Crystal record: Mn4Co3O8 (C2/m)

The starting structure is that of Mg3Ni3MnO8 (R-3m), with Ni replaced by Co, and Mg replaced by Mn.

Method
VASP relaxed the atoms and the lattice in PBE+U, with PBE PAW potentials (O, Mn_pv, Co), a 520 eV cutoff, Gaussian smearing of 0.05 eV, U = 3.9 eV on Mn d, U = 3.32 eV on Co d and 5×5×5 k-points along the computed cell's own vectors. r2SCAN was run once at that geometry, with no U, from the same starting spins. The spins are collinear and spin–orbit coupling is left out, so no moment has an orbital part. An atom's moment is the part within a sphere round it, so the atoms' moments needn't add up to the cell's. In a test, such moments on V to Ni lay typically 0.2 to 0.4 μB from measured ordered moments. In a test, a search of spin orders like the one below ended with antiparallel spins for three in four known antiferromagnets, and with parallel ones for seven in eight ferromagnets.

Computing times, on virtual CPUs of a shared Intel Xeon server
Method | k-points | Work | Runs | Total CPU time
PBE+U (VASP) | 5×5×5 | 1 cell of 15 atoms, relaxed | 48 | 37 h
r2SCAN (VASP) | 5×5×5 | 1 cell of 15 atoms, fixed geometry | 1 | 66 min
A total includes any relaxation, mostly from another method's geometry, and further runs for band edges, spin states, other properties or references, whose cells and meshes can differ.

The PBE+U formation energy is against the pure elements, each relaxed by the same method but with no U on Mn or Co. It includes the fitted corrections of Wang et al. (2021) that the Materials Project uses: −0.687 eV for each O, −1.668 eV for each Mn and −1.638 eV for each Co. In a test on known compounds, such values lay typically 0.05 eV per atom from measured enthalpies, and over 0.18 in one case of ten. It doesn't show whether the crystal is stable against other compounds.

Structure
The crystal is monoclinic (C2/m). Its 15-atom cell in POSCAR format:
Mn4Co3O8
1.0
3.1543 1.7551 4.9624
-3.0598 1.7666 4.8969
0.0572 -3.6092 4.9624
O Mn Co
8 4 3
Direct
0.7463 0.7628 0.7463
0.2537 0.2372 0.2537
0.778 0.7716 0.2159
0.2159 0.7716 0.778
0.7792 0.2158 0.7792
0.222 0.2284 0.7841
0.7841 0.2284 0.222
0.2208 0.7842 0.2208
0.5 0.5 0
0 0.5 0.5
0.5 0 0.5
0 0 0
0 0 0.5
0.5 0 0
0 0.5 0

Spin moments in μB, in the same order of atoms:
PBE+U: −0.02 −0.02 −0.03 −0.03 −0.06 −0.03 −0.03 −0.06 4.57 4.57 −4.55 3.19 −2.67 −2.67 2.67
r2SCAN: −0.02 −0.02 0.01 0.01 −0.03 0.01 0.01 −0.03 4.45 4.45 −4.43 2.99 −2.62 −2.62 2.61

Results
Net spin moment of the 15-atom cell: PBE+U gives 5.00 μB, r2SCAN gives 5.00 μB
Formation energy: PBE+U gives −1.687 eV/atom
Volume: PBE+U gives 10.99 Å³ per atom

In PBE+U the state given has antiparallel spins that don't cancel, and a gap at the computed k-points. Its spins started with sizes of 5 μB on Mn and 4 μB on Co. The crystal was first relaxed from a start with parallel spins, and two other patterns of signs were then tried at that geometry. The lower lay 92 meV per atom of Co or Mn below the first state, so it was relaxed in its turn and is the one given. The first had parallel spins, with a net moment of 27.00 μB for this cell. An order that wasn't tried may lie lower. The same was done from low starting moments on Co, which ended 136 meV per atom higher, with up to 1.1 μB on Co. The relaxation kept the symmetry of the atoms and their starting spins. Any distortions of under 0.02 Å were then averaged out. The crystal started in the space group R-3m and ended in C2/m. That change may belong to this one state at 0 K, and need not be seen in a sample.